Relaxed structures: MnO

In strained MnO, one Mn atom in 14 was replaced by Fe, Ag or Bi. All runs used one cell of 28 atoms, in which the atoms and the lattice normal to the strained plane relaxed.

MnO (R-3m), under -3.6% of biaxial strain in the (0001) plane, spin-polarized, relaxed in PBEsol (VASP):
{"group": "R-3m", "cell": {"a": 3.033, "c": 7.598}, "sites": [["Mn", "3a", 0, 0, 0], ["O", "3b", 0, 0, 0.5]]}

Fe substituting for Mn in MnO (R-3m), under -3.6% of biaxial strain in the (0001) plane, 1 in 14, spin-polarized, relaxed in PBEsol (VASP):
{"group": "R-3", "cell": {"a": 8.026, "c": 15.141}, "sites": [["Fe", "3a", 0, 0, 0], ["Mn", "3b", 0, 0, 0.5], ["Mn", "18f", 0.047, 0.8088, 0.1684], ["Mn", "18f", 0.0509, 0.809, 0.6659], ["O", "6c", 0, 0, 0.2511], ["O", "18f", 0.0473, 0.8136, 0.916], ["O", "18f", 0.0474, 0.8085, 0.4169]]}

Ag substituting for Mn in MnO (R-3m), under -3.6% of biaxial strain in the (0001) plane, 1 in 14, spin-polarized, relaxed in PBEsol (VASP):
{"group": "R-3", "cell": {"a": 8.026, "c": 15.365}, "sites": [["Ag", "3a", 0, 0, 0], ["Mn", "3b", 0, 0, 0.5], ["Mn", "18f", 0.0508, 0.8073, 0.6716], ["Mn", "18f", 0.0577, 0.8181, 0.1627], ["O", "6c", 0, 0, 0.2451], ["O", "18f", 0.0379, 0.8052, 0.4139], ["O", "18f", 0.0448, 0.782, 0.9073]]}

Bi substituting for Mn in MnO (R-3m), under -3.6% of biaxial strain in the (0001) plane, 1 in 14, spin-polarized, relaxed in PBEsol (VASP):
{"group": "R-3", "cell": {"a": 8.026, "c": 15.808}, "sites": [["Bi", "3a", 0, 0, 0], ["Mn", "3b", 0, 0, 0.5], ["Mn", "18f", 0.0413, 0.8069, 0.6672], ["Mn", "18f", 0.0612, 0.8164, 0.1737], ["O", "6c", 0, 0, 0.2537], ["O", "18f", 0.0348, 0.8007, 0.4134], ["O", "18f", 0.0464, 0.7967, 0.9081]]}
